Orthorhombic CoCrF5 from first principles

The starting structure is that of MnAlF5 (Cmcm), with Al replaced by Cr, and Mn replaced by Co.

VASP relaxed the atoms and the lattice in PBE+U, with PBE PAW potentials (F, Cr_pv, Co), a 520 eV cutoff, Gaussian smearing of 0.05 eV, U = 3.7 eV on Cr d, U = 3.32 eV on Co d and 7×7×3 k-points along the computed cell's own vectors. r2SCAN was run once at that geometry, with no U, from the same starting spins. Its potential for Cr has the 3p shell in the core. The spins are collinear and spin–orbit coupling is left out, so no moment has an orbital part. An atom's moment is the part within a sphere round it, so the atoms' moments needn't add up to the cell's. In a test, such moments on V to Ni lay typically 0.2 to 0.4 μB from measured ordered moments. In a test, a search of spin orders like the one below ended with antiparallel spins for three in four known antiferromagnets, and with parallel ones for seven in eight ferromagnets.

Computing times, on virtual CPUs of a shared Intel Xeon server
Method | k-points | Work | Runs | Total CPU time
PBE+U (VASP) | 7×7×3 | 1 cell of 14 atoms, relaxed | 6 | 15 h
r2SCAN (VASP) | 7×7×3 | 1 cell of 14 atoms, fixed geometry | 1 | 8.2 h
A total includes any relaxation, mostly from another method's geometry, and further runs for band edges, spin states, other properties or references, whose cells and meshes can differ.

A machine-learned potential finds that the relaxed structure, once disturbed, distorts and gains about 12 meV per atom or more. The PBE+U formation energy is against the pure elements, each relaxed by the same method but with no U on Cr or Co. It includes the fitted corrections of Wang et al. (2021) that the Materials Project uses: −0.462 eV for each F, −1.999 eV for each Cr and −1.638 eV for each Co. In a test on known compounds, such values lay typically 0.05 eV per atom from measured enthalpies, and over 0.18 in one case of ten. It doesn't show whether the crystal is stable against other compounds.

The crystal is orthorhombic, Cmcm (No. 63), with a = 3.777 Å, b = 10.088 Å, c = 9.740 Å. These and the sites are of the conventional cell, and the computed one has 14 atoms.

Element | Site | Position | Spin moment in PBE+U (μB) | Spin moment in r2SCAN (μB)
F | 4c | 0, 0.3107, 1/4 | 0.02 | 0.03
F | 8f | 0, 0.0686, 0.6063 | 0.03 | 0.05
F | 8f | 0, 0.6590, 0.1098 | 0.04 | 0.05
Cr | 4c | 0, 0.2054, 3/4 | 2.92 | 2.88
Co | 4b | 0, 1/2, 0 | 2.81 | 2.78

Property | Method and value
Net spin moment of the 14-atom cell | PBE+U gives 12.00 μB, r2SCAN gives 12.00 μB
Formation energy | PBE+U gives −2.694 eV/atom
Volume | PBE+U gives 13.25 Å³ per atom

In PBE+U the state given has parallel spins, and a gap at the computed k-points. Its spins started with sizes of 4 μB on Cr and 4 μB on Co. The crystal was first relaxed from a start with parallel spins, and two other patterns of signs were then tried at that geometry. The first state is the one given. The nearest other had antiparallel spins that cancel, and lay 40 meV per atom of Co or Cr above it. An order that wasn't tried may lie lower. The relaxation kept the symmetry of the atoms and their starting spins. Any distortions of under 0.02 Å were then averaged out.